Relaxed structures: B2NAs

The amount of Si in B2NAs was varied, by putting it in place of one B atom (site 6 of 6) in cells of 24 and 12 atoms. In each cell the atoms and the lattice relaxed.

B2NAs (Pm), relaxed in LDA (CP2K):
{"group": "Pm", "cell": {"a": 5.707, "b": 2.826, "c": 7.375, "beta": 97.08}, "sites": [["As", "1a", 0.3663, 0, 0.4119], ["As", "1a", 0.6445, 0, 0.0707], ["As", "1b", 0.892, 0.5, 0.4243], ["B", "1a", 0.0106, 0, 0.9886], ["B", "1a", 0.3806, 0, 0.6886], ["B", "1a", 0.6806, 0, 0.3366], ["B", "1b", 0.1766, 0.5, 0.281], ["B", "1b", 0.4032, 0.5, 0.9784], ["B", "1b", 0.9486, 0.5, 0.7014], ["N", "1a", 0.959, 0, 0.7837], ["N", "1b", 0.1481, 0.5, 0.0649], ["N", "1b", 0.3899, 0.5, 0.77]]}

Si substituting for B (site 6 of 6) in B2NAs (Pm), 16.7% Si, relaxed in r2SCAN (VASP):
12
Lattice="0 -2.6619 0 -8.577 0 0.6516 1.137 0 -7.1364" pbc="T T T"
N -6.025 -1.331 -6.194
As -2.864 0 -6.175
B -6.218 -1.331 -4.628
As 0.403 -1.331 -4.523
Si -2.549 0 -3.795
As -4.94 0 -3.685
B -8.085 -1.331 -1.798
B -5.392 0 -1.738
N -5.489 -1.331 -1.108
N -8.084 0 -1.068
B -7.591 0 0.274
B -5.529 -1.331 0.399

Si substituting for B (site 6 of 6) in B2NAs (Pm), 16.7% Si, relaxed in PBEsol (VASP):
12
Lattice="0 -2.6517 0 -8.3334 0 0.6973 1.1427 0 -7.1366" pbc="T T T"
As -2.689 0 -6.17
N -5.834 -1.326 -6.145
B -6.022 -1.326 -4.593
As 0.354 -1.326 -4.524
Si -2.317 0 -3.796
As -4.731 0 -3.65
B -7.884 -1.326 -1.749
B -5.224 0 -1.704
N -5.337 -1.326 -1.074
N -7.888 0 -1.025
B -7.397 0 0.321
B -5.412 -1.326 0.435

Si substituting for B (site 6 of 6) in B2NAs (Pm), 16.7% Si, relaxed in LDA (CP2K):
12
Lattice="0 -2.6341 0 -8.2551 0 0.6803 1.123 0 -7.0736" pbc="T T T"
N -5.784 -1.317 -6.097
As -2.665 0 -6.128
B -5.975 -1.317 -4.556
As 0.34 -1.317 -4.482
Si -2.308 0 -3.768
As -4.701 0 -3.626
B -7.813 -1.317 -1.746
B -5.168 0 -1.701
N -5.283 -1.317 -1.073
N -7.817 0 -1.026
B -7.335 0 0.315
B -5.355 -1.317 0.425
